Relaxed structures: ZnIn2Se4

In ZnIn2Se4, a fraction x of the In atoms was replaced by Al. Every composition used one cell of 7 atoms with 2 of these sites, and the atoms and the lattice relaxed.

ZnAlInSe4 (I-4), relaxed in LDA (CP2K):
{"group": "I-4", "cell": {"a": 5.483, "c": 11.273}, "sites": [["Al", "2b", 0, 0, 0.5], ["In", "2d", 0, 0.5, 0.75], ["Se", "8g", 0.2149, 0.7231, 0.3733], ["Zn", "2a", 0, 0, 0]]}
